Relaxed structures: In4PAs3

The P and As atoms of In4PAs3 were arranged in different patterns on the sites that they share. All patterns used one cell of 16 atoms with 8 of these sites, and the atoms and the lattice relaxed.

In4PAs3 (P-4m2), relaxed in LDA (SIESTA):
{"group": "P-4m2", "cell": {"a": 4.249, "c": 12.02}, "sites": [["As", "1a", 0, 0, 0], ["As", "2f", 0.5, 0.5, 0.2542], ["In", "2g", 0, 0.5, 0.3812], ["In", "2g", 0, 0.5, 0.8728], ["P", "1d", 0, 0, 0.5]]}

In4PAs3 (I-42m), relaxed in PBEsol (GPAW):
{"group": "I-42m", "cell": {"a": 6.027, "c": 24.088}, "sites": [["As", "4c", 0, 0.5, 0], ["As", "4d", 0, 0.5, 0.25], ["As", "4e", 0, 0, 0.3739], ["In", "8i", 0.2424, 0.2424, 0.1865], ["In", "8i", 0.2473, 0.2473, 0.9364], ["P", "4e", 0, 0, 0.124]]}

In4PAs3 (I-42m), relaxed in LDA (SIESTA):
{"group": "I-42m", "cell": {"a": 6.01, "c": 24.024}, "sites": [["As", "4c", 0, 0.5, 0], ["As", "4d", 0, 0.5, 0.25], ["As", "4e", 0, 0, 0.3739], ["In", "8i", 0.2426, 0.2426, 0.1865], ["In", "8i", 0.2474, 0.2474, 0.9365], ["P", "4e", 0, 0, 0.124]]}

In4PAs3 (I212121), relaxed in PBEsol (GPAW):
{"group": "I2_12_12_1", "cell": {"a": 6.026, "b": 6.027, "c": 24.085}, "sites": [["As", "4c", 0, 0.25, 0.0615], ["As", "4c", 0, 0.25, 0.3147], ["As", "4c", 0, 0.25, 0.8125], ["In", "4a", 0.2448, 0, 0.25], ["In", "4b", 0.25, 0.0099, 0.5], ["In", "8d", 0.2421, 0.4972, 0.6228], ["P", "4c", 0, 0.25, 0.5613]]}

In4PAs3 (I212121), relaxed in LDA (SIESTA):
{"group": "I2_12_12_1", "cell": {"a": 6.01, "b": 6.011, "c": 24.023}, "sites": [["As", "4c", 0, 0.25, 0.0615], ["As", "4c", 0, 0.25, 0.3146], ["As", "4c", 0, 0.25, 0.8125], ["In", "4a", 0.2449, 0, 0.25], ["In", "4b", 0.25, 0.0096, 0.5], ["In", "8d", 0.2424, 0.4973, 0.6229], ["P", "4c", 0, 0.25, 0.5614]]}
